Relaxed structures: PdNiGeSi

In PdNiGeSi, every Pd atom was replaced by Co, Ru, Ir or Pt. Each began in the structure of PdNiGeSi, and the atoms and the lattice relaxed within its symmetry.

IrNiGeSi (Pmn21), relaxed in LDA (VASP):
{"group": "Pmn2_1", "cell": {"a": 3.492, "b": 5.267, "c": 5.903}, "sites": [["Ge", "2a", 0, 0.9391, 0.4178], ["Ir", "2a", 0, 0.2689, 0.6954], ["Ni", "2a", 0, 0.7522, 0.8032], ["Si", "2a", 0, 0.4349, 0.0836]]}

PtNiGeSi (Pmn21), relaxed in LDA (VASP):
{"group": "Pmn2_1", "cell": {"a": 3.478, "b": 5.485, "c": 5.809}, "sites": [["Ge", "2a", 0, 0.9376, 0.4197], ["Ni", "2a", 0, 0.7453, 0.808], ["Pt", "2a", 0, 0.2752, 0.6852], ["Si", "2a", 0, 0.4248, 0.0871]]}

CoNiGeSi (Pmn21), held on the lattice of PdNiGeSi, relaxed in LDA (VASP):
{"group": "Pmn2_1", "cell": {"a": 3.351, "b": 5.54, "c": 5.871}, "sites": [["Co", "2a", 0, 0.2624, 0.6951], ["Ge", "2a", 0, 0.943, 0.4214], ["Ni", "2a", 0, 0.7402, 0.8049], ["Si", "2a", 0, 0.4472, 0.0787]]}
